Computed properties of Rb2RhCo2S4 (Fmmm)

The starting structure is a calculated one from the Open Quantum Materials Database.

Our DFT code relaxed the cell in r2SCAN, with our DFT code's soft PAW datasets, plane waves to 500 eV, Gaussian smearing of 0.02 eV. That geometry also served for the hybrid HSE06 (our DFT code). A copy was also relaxed with PBEsol (our DFT code).

Computing times, on virtual CPUs of a shared AMD EPYC server
Method | k-points | One run
r2SCAN (our DFT code) | 6×6×6 | 96 s on 2 CPUs
r2SCAN (VASP) | 6×6×6 | not given
PBEsol (our DFT code) | 6×6×6 | 82 s on 1 CPU
r2SCAN+rVV10 (our DFT code) | 6×6×6 | 79 s on 1 CPU
HSE06 (our DFT code) | 3×3×3 | 82 s on 2 CPUs
HISS (our DFT code) | 3×3×3 | 86 s on 2 CPUs
One run is the wall time to compute the 9-atom cell from scratch, at fixed geometry with those k-points, plus any analysis of its bands, orbitals and charges, which differs between methods.

The formation energy's elemental references include the S8 molecule. The spins were started parallel, and another order may lie lower.

The crystal is orthorhombic (Fmmm). Its primitive cell in POSCAR format:
Rb2RhCo2S4
1.0
0 5.0576 7.0215
2.8775 0 7.0215
2.8775 5.0576 0
S Co Rb Rh
4 2 2 1
Direct
0.2815 0.9319 0.0681
0.7185 0.0681 0.9319
0.9319 0.2815 0.7185
0.0681 0.7185 0.2815
0 0 0.5
0.5 0.5 0
0.3386 0.3386 0.6614
0.6614 0.6614 0.3386
0 0 0

Band gap (eV): r2SCAN gives 0.66, HSE06 gives 1.55, PBEsol gives 0.35
Formation energy (eV/atom): r2SCAN gives −0.858, PBEsol gives −0.727
Spin moment per atom (μB): r2SCAN gives 0.33, HSE06 gives 0.33, PBEsol gives 0.33
Volume per atom (Å³): r2SCAN gives 22.71, PBEsol gives 21.86
Harmonic-mean electron mass (m_e): r2SCAN gives 0.896, PBEsol gives 1.555
Highest TO phonon at Γ (cm⁻¹): PBEsol gives 398

In r2SCAN the valence edge is mainly S p and Rh d; the conduction edge is mainly Rh d and S p. The hybrid HISS in our DFT code disagrees on the band gap, giving 2.30 eV. PBEsol+DMFT in the program w2dynamics has no result, as it moved more charge than its fixed density allows.

At 0 K, PBEsol finds almost no stiffness against one strain.